Relaxed structures: TcCl3

In TcCl3, one Tc atom in 6 was replaced by Fe or Ru. All runs used one cell of 24 atoms, in which the atoms and the lattice relaxed.

TcCl3 (R-3m), relaxed in r2SCAN+D3(BJ):
{"group": "R-3m", "cell": {"a": 10.163, "c": 20.469}, "sites": [["Cl", "18h", 0.0199, 0.51, 0.3895], ["Cl", "18h", 0.1043, 0.2086, 0.1678], ["Cl", "18h", 0.1054, 0.2109, 0.3882], ["Tc", "18h", 0.0783, 0.1566, 0.2749]]}

TcCl3 (R-3m), relaxed in rVV10:
{"group": "R-3m", "cell": {"a": 10.328, "c": 19.717}, "sites": [["Cl", "18h", 0.021, 0.5105, 0.3911], ["Cl", "18h", 0.104, 0.2079, 0.1598], ["Cl", "18h", 0.1052, 0.2105, 0.3919], ["Tc", "18h", 0.0787, 0.1573, 0.2727]]}

TcCl3 (R-3m), relaxed in r2SCAN+rVV10:
{"group": "R-3m", "cell": {"a": 10.149, "c": 20.325}, "sites": [["Cl", "18h", 0.0196, 0.5098, 0.3896], ["Cl", "18h", 0.1043, 0.2087, 0.1667], ["Cl", "18h", 0.1054, 0.2108, 0.3887], ["Tc", "18h", 0.0784, 0.1567, 0.2746]]}

Fe substituting for Tc in TcCl3 (R-3m), 1 in 6, spin-polarized, relaxed in r2SCAN+D3(BJ):
24
Lattice="5.0712 2.859 6.7181 -5.1464 2.9713 6.7264 0.0596 -5.8213 6.7181" pbc="T T T"
Fe 1.411 -0.814 5.461
Tc -1.228 -0.709 5.495
Tc 0 1.418 5.495
Cl -0.064 -2.731 5.612
Cl -2.374 1.37 5.566
Cl 2.333 1.421 5.612
Cl 1.667 -0.962 7.809
Cl -1.599 -0.908 7.846
Cl -0.013 1.838 7.846
Cl 0.056 -3.981 10.01
Cl 3.476 1.942 10.01
Cl 3.489 -2.014 10.138
Cl -3.504 -1.935 10.139
Cl -3.466 2.001 10.051
Cl -0.076 4.001 10.139
Cl -0.05 -1.849 12.31
Cl -1.638 0.946 12.308
Cl 1.576 0.968 12.31
Cl -2.398 -1.355 14.602
Cl 2.361 -1.363 14.593
Cl -0.025 2.754 14.602
Tc -0.015 -1.374 14.665
Tc -1.29 0.745 14.666
Tc 1.182 0.7 14.665

Fe substituting for Tc in TcCl3 (R-3m), 1 in 6, spin-polarized, relaxed in rVV10:
24
Lattice="5.1308 2.9719 6.4649 -5.1242 2.9585 6.4658 -0.0084 -5.9293 6.4649" pbc="T T T"
Cl 0.092 -2.674 5.309
Fe 1.314 -0.759 5.258
Tc -1.207 -0.712 5.263
Cl 2.362 1.258 5.309
Tc 0.013 1.401 5.263
Cl -2.392 1.381 5.364
Cl -1.611 -0.953 7.624
Cl 1.625 -0.938 7.565
Cl 0.02 1.872 7.624
Cl -0.008 -4.082 9.502
Cl 3.531 2.048 9.502
Cl -3.471 2.004 9.566
Cl -3.538 -2.044 9.889
Cl 3.48 -2.009 9.904
Cl 0.002 4.086 9.889
Cl -0.043 -1.881 11.769
Cl -1.656 0.956 11.781
Cl 1.607 0.978 11.769
Cl 2.396 -1.383 14.042
Cl -2.436 -1.385 14.08
Tc -0.023 -1.394 14.13
Tc -1.254 0.724 14.136
Tc 1.196 0.717 14.13
Cl -0.019 2.803 14.08

Fe substituting for Tc in TcCl3 (R-3m), 1 in 6, spin-polarized, relaxed in r2SCAN+rVV10:
24
Lattice="5.0655 2.8576 6.653 -5.1364 2.9655 6.6598 0.058 -5.8156 6.653" pbc="T T T"
Fe 1.406 -0.812 5.402
Tc -1.223 -0.709 5.433
Tc 0.002 1.414 5.433
Cl -2.371 1.369 5.506
Cl -0.061 -2.731 5.555
Cl 2.335 1.419 5.555
Cl 1.661 -0.959 7.746
Cl -1.595 -0.907 7.783
Cl -0.012 1.835 7.783
Cl 0.057 -3.977 9.883
Cl 3.473 1.939 9.883
Cl -3.46 1.998 9.925
Cl 3.482 -2.01 10.068
Cl -3.498 -1.934 10.07
Cl -0.074 3.996 10.07
Cl -0.046 -1.847 12.177
Cl -1.634 0.943 12.173
Cl 1.576 0.964 12.177
Cl -2.395 -1.356 14.463
Tc -0.013 -1.374 14.529
Cl 2.363 -1.364 14.456
Tc -1.286 0.742 14.529
Tc 1.184 0.698 14.529
Cl -0.023 2.752 14.463

Ru substituting for Tc in TcCl3 (R-3m), 1 in 6, spin-polarized, relaxed in r2SCAN+D3(BJ):
24
Lattice="5.0921 2.9182 6.7544 -5.0746 2.9298 6.7351 0.0188 -5.869 6.7544" pbc="T T T"
Tc -1.193 -0.706 5.538
Ru 1.276 -0.737 5.535
Tc 0.015 1.386 5.538
Cl 0.029 -2.725 5.571
Cl 2.374 1.337 5.571
Cl -2.356 1.361 5.604
Cl -1.595 -0.937 7.87
Cl 1.627 -0.939 7.89
Cl 0.014 1.849 7.87
Cl 0.018 -4.035 10.097
Cl -3.463 -2.028 10.148
Cl -3.443 1.988 10.051
Cl 3.503 2.002 10.097
Cl 0.024 4.013 10.148
Cl 3.469 -2.003 10.193
Cl 0.009 -1.882 12.371
Cl -1.597 0.922 12.364
Cl 1.634 0.933 12.371
Cl 2.41 -1.391 14.636
Cl -2.353 -1.377 14.661
Tc 0.031 -1.4 14.709
Tc -1.239 0.715 14.722
Tc 1.227 0.673 14.709
Cl 0.016 2.727 14.661

Ru substituting for Tc in TcCl3 (R-3m), 1 in 6, spin-polarized, relaxed in rVV10:
24
Lattice="5.1548 2.9746 6.5658 -5.1346 2.9645 6.5547 0.0013 -5.9515 6.5658" pbc="T T T"
Cl 0.019 -2.76 5.4
Tc -1.221 -0.713 5.355
Ru 1.284 -0.741 5.355
Cl -2.396 1.383 5.426
Tc 0.008 1.414 5.355
Cl 2.4 1.363 5.4
Cl -1.624 -0.943 7.717
Cl 1.641 -0.947 7.732
Cl 0.005 1.878 7.717
Cl 0.001 -4.096 9.692
Cl -3.495 2.018 9.656
Cl 3.547 2.047 9.692
Cl -3.531 -2.062 9.991
Cl 3.537 -2.042 10.014
Cl 0.02 4.089 9.991
Cl -0.01 -1.894 11.971
Cl -1.606 0.927 11.972
Cl 1.635 0.955 11.971
Cl -2.41 -1.399 14.282
Tc 0.008 -1.413 14.333
Cl 2.428 -1.402 14.256
Tc -1.216 0.702 14.339
Tc 1.227 0.7 14.333
Cl 0.006 2.786 14.282

Ru substituting for Tc in TcCl3 (R-3m), 1 in 6, spin-polarized, relaxed in r2SCAN+rVV10:
24
Lattice="5.0868 2.9152 6.6984 -5.069 2.9266 6.6791 0.0188 -5.8629 6.6984" pbc="T T T"
Cl 0.029 -2.724 5.521
Tc -1.192 -0.706 5.486
Ru 1.275 -0.736 5.483
Cl 2.374 1.337 5.521
Tc 0.015 1.385 5.486
Cl -2.356 1.36 5.554
Cl -1.593 -0.935 7.817
Cl 1.623 -0.937 7.837
Cl 0.014 1.847 7.817
Cl -3.439 1.985 9.943
Cl 0.019 -4.031 9.988
Cl 3.5 1.999 9.988
Cl -3.459 -2.025 10.089
Cl 3.466 -2.001 10.133
Cl 0.024 4.009 10.089
Cl -1.594 0.92 12.25
Cl 0.009 -1.879 12.256
Cl 1.632 0.932 12.256
Cl -2.353 -1.377 14.543
Cl 2.409 -1.391 14.518
Cl 0.016 2.726 14.543
Tc 0.031 -1.399 14.594
Tc -1.237 0.714 14.606
Tc 1.227 0.673 14.594
